La2Y2Hf3 (Amm2)

This crystal was modelled from Y4Sc3 (I4/mmm) by replacing Sc by Hf, then replacing 50% of the Y by La in an ordered pattern.

Structure relaxed by r2SCAN in our DFT code. Relaxed separately: the hybrid HSE06 (our DFT code), PBEsol (our DFT code) and the machine-learned potential PET-OMAD-S.

Computing times, on virtual CPUs of a shared AMD EPYC server
Method | k-points | One run
r2SCAN (our DFT code) | 7×7×7 | 2.7 min on 4 CPUs
r2SCAN (VASP) | 7×7×7 | not given
PBEsol (our DFT code) | 7×7×7 | 3 min on 2 CPUs
r2SCAN+SOC (our DFT code) | 7×7×7 | 4 min on 8 CPUs
MS0 (VASP) | 7×7×7 | not given
HSE06 (our DFT code) | 7×7×7 | 2.8 min on 16 CPUs
PET-OMAD-S | n/a | under 1 s on 1 CPU
One run is the wall time to compute the 14-atom cell from scratch, at fixed geometry with those k-points, plus any analysis of its bands, orbitals and charges, which differs between methods.

HSE06 tends to make a metal's bands too wide and its moments too large, so a GGA is often nearer to measurement. The density of states is a broadened average over interpolated bands, and can be 20% or more from the value at the Fermi level itself.

data_La2Y2Hf3
_symmetry_space_group_name_H-M 'Amm2'
_symmetry_Int_Tables_number 38
_cell_length_a 4.747
_cell_length_b 4.739
_cell_length_c 35.667
_cell_angle_alpha 90
_cell_angle_beta 90
_cell_angle_gamma 90
loop_
_atom_site_label
_atom_site_fract_x
_atom_site_fract_y
_atom_site_fract_z
Hf1 0 0 0
Hf2 0.5 0 0.5
Hf3 0 0 0.2783
Hf4 0.5 0 0.7778
Hf5 0.5 0 0.2221
Hf6 0 0 0.7216
Y1 0 0 0.1515
La1 0.5 0 0.6527
La2 0.5 0 0.3475
Y2 0 0 0.8484
Y3 0 0 0.4334
La3 0.5 0 0.9327
Y4 0.5 0 0.0665
La4 0 0 0.5674

At 0 K, PET-OMAD-S finds almost no stiffness against one strain. In r2SCAN it is unstable against its elements.

Property | r2SCAN | HSE06 | PBEsol | PET-OMAD-S
Formation energy (eV/atom) | 0.180 | 0.201 | 0.149 | 0.175
Volume per atom (Å³) | 28.66 | 29.28 | 26.96 | 26.87
Density of states within 0.4 eV of E_F (states/eV per atom) | 1.34 | 1.15 | 1.37 | n/a

It has no band gap in r2SCAN. It has none in HSE06 either.